Relaxed structures: BaCaTi2O6

Biaxial strain was applied to BaCaTi2O6 in the (110) plane. Positive strain is tensile. The atoms and the rest of the lattice relaxed, so that the only stress is the imposed one.

BaCaTi2O6 (P4/mmm), -2.4% biaxial strain in the (110) plane, relaxed in LDA (Quantum ESPRESSO):
{"group": "Cmmm", "cell": {"a": 5.355, "b": 5.575, "c": 7.554}, "sites": [["Ba", "2a", 0, 0, 0], ["Ca", "2d", 0, 0, 0.5], ["O", "2b", 0, 0.5, 0], ["O", "2c", 0, 0.5, 0.5], ["O", "8m", 0.25, 0.25, 0.2646], ["Ti", "4l", 0, 0.5, 0.2571]]}

BaCaTi2O6 (P4/mmm), -1.2% biaxial strain in the (110) plane, relaxed in LDA (Quantum ESPRESSO):
{"group": "Cmmm", "cell": {"a": 5.421, "b": 5.53, "c": 7.647}, "sites": [["Ba", "2a", 0, 0, 0], ["Ca", "2d", 0, 0, 0.5], ["O", "2b", 0, 0.5, 0], ["O", "2c", 0, 0.5, 0.5], ["O", "8m", 0.25, 0.25, 0.2644], ["Ti", "4l", 0, 0.5, 0.2575]]}

BaCaTi2O6 (P4/mmm), +1.2% biaxial strain in the (110) plane, relaxed in LDA (Quantum ESPRESSO):
{"group": "Cmmm", "cell": {"a": 5.445, "b": 5.553, "c": 7.833}, "sites": [["Ba", "2a", 0, 0, 0], ["Ca", "2d", 0, 0, 0.5], ["O", "2b", 0, 0.5, 0], ["O", "2c", 0, 0.5, 0.5], ["O", "8m", 0.25, 0.25, 0.264], ["Ti", "4l", 0, 0.5, 0.2584]]}

BaCaTi2O6 (P4/mmm), +2.4% biaxial strain in the (110) plane, relaxed in LDA (Quantum ESPRESSO):
{"group": "Cmmm", "cell": {"a": 5.405, "b": 5.619, "c": 7.926}, "sites": [["Ba", "2a", 0, 0, 0], ["Ca", "2d", 0, 0, 0.5], ["O", "2b", 0, 0.5, 0], ["O", "2c", 0, 0.5, 0.5], ["O", "8m", 0.25, 0.25, 0.264], ["Ti", "4l", 0, 0.5, 0.259]]}

BaCaTi2O6 (P4/mmm), +2.4% biaxial strain in the (110) plane, other dimensions held, relaxed in LDA (Quantum ESPRESSO):
{"group": "Cmmm", "cell": {"a": 5.487, "b": 5.619, "c": 7.926}, "sites": [["Ba", "2a", 0, 0, 0], ["Ca", "2d", 0, 0, 0.5], ["O", "2b", 0, 0.5, 0], ["O", "2c", 0, 0.5, 0.5], ["O", "8m", 0.25, 0.25, 0.264], ["Ti", "4l", 0, 0.5, 0.259]]}
